Relaxed structures: Hf4ZrN5

In Hf4ZrN5, every Hf atom was replaced by Ti, Nb or Mo. Each began in the structure of Hf4ZrN5, and the atoms and the lattice relaxed within its symmetry.

Nb4ZrN5 (Immm), unstable to distortion according to a learned potential, relaxed in PBE (GPAW) (doubtful):
{"group": "Immm", "cell": {"a": 3.132, "b": 4.407, "c": 15.932}, "sites": [["N", "2b", 0, 0.5, 0.5], ["N", "4j", 0, 0.5, 0.0985], ["N", "4j", 0, 0.5, 0.2935], ["Nb", "4i", 0, 0, 0.107], ["Nb", "4i", 0, 0, 0.3066], ["Zr", "2c", 0, 0, 0.5]]}

Nb4ZrN5 (Immm), held on the lattice of Hf4ZrN5, relaxed in PBE (GPAW):
{"group": "Immm", "cell": {"a": 3.219, "b": 4.554, "c": 16.131}, "sites": [["N", "2b", 0, 0.5, 0.5], ["N", "4j", 0, 0.5, 0.0989], ["N", "4j", 0, 0.5, 0.2939], ["Nb", "4i", 0, 0, 0.1079], ["Nb", "4i", 0, 0, 0.3062], ["Zr", "2c", 0, 0, 0.5]]}
